Computed properties of Mo4GaTe8 (F-43m)

The starting structure is that of GaNb4Se8 (F-43m), with Se replaced by Te and Nb replaced by Mo.

GPAW relaxed the cell in PBE, with GPAW's PBE PAW data sets, plane waves to 500 eV, Gaussian smearing of 0.1 eV. A copy was also relaxed with the machine-learned potential PET-OMat-S.

Computing times, on virtual CPUs of a shared server
Method | k-points | One run
PBE (GPAW) | 5×5×5 | 1.8 min on 4 CPUs
PET-OMat-S | n/a | under 1 s on 1 CPU
One run is the wall time to compute the 13-atom cell from scratch, at fixed geometry with those k-points, plus any analysis of its bands, orbitals and charges, which differs between methods.

The density of states is a broadened average over interpolated bands, and can be 20% or more from the value at the Fermi level itself. The orbitals' densities at the program's own Fermi level add up to more than the PBE density of states. Two such values in three are over 10% too low, and some by half. The spins were started parallel, and another order may lie lower. The k-mesh alone can make changes of about 3% in the density of states, so its trend here is hardly resolved. A review of the runs doubts the density of states, as the average over energy may be far from the value at the Fermi level itself, and can even change the other way. A review of the runs doubts the density of states, as the average over energy may be centred away from the program's own Fermi level.

The crystal is cubic (F-43m). Its primitive cell in fractional coordinates:
a, b, c = 7.764, 7.764, 7.764 Å; α, β, γ = 60°, 60°, 60°
Ga 0.25 0.25 0.25
Mo 0.4549 0.8484 0.8484
Mo 0.8484 0.8484 0.8484
Mo 0.8484 0.4549 0.8484
Mo 0.8484 0.8484 0.4549
Te 0.6673 0.1109 0.1109
Te 0.1109 0.1109 0.1109
Te 0.1109 0.6673 0.1109
Te 0.6133 0.6133 0.1601
Te 0.6133 0.1601 0.6133
Te 0.6133 0.6133 0.6133
Te 0.1601 0.6133 0.6133
Te 0.1109 0.1109 0.6673

At 0 K, PET-OMat-S finds no imaginary vibration at the zone centre.

Property | Method and value
Formation energy (eV/atom) | PBE gives −0.254, PET-OMat-S gives −0.280
Spin moment per atom (μB) | PBE gives 0.07
Volume per atom (Å³) | PBE gives 25.45, PET-OMat-S gives 25.45
Bulk modulus (GPa) | PET-OMat-S gives 61
Density of states within 0.4 eV of E_F (states/eV per atom) | PBE gives 0.39

It has no band gap in PBE, and the states at the Fermi level are mainly Mo d.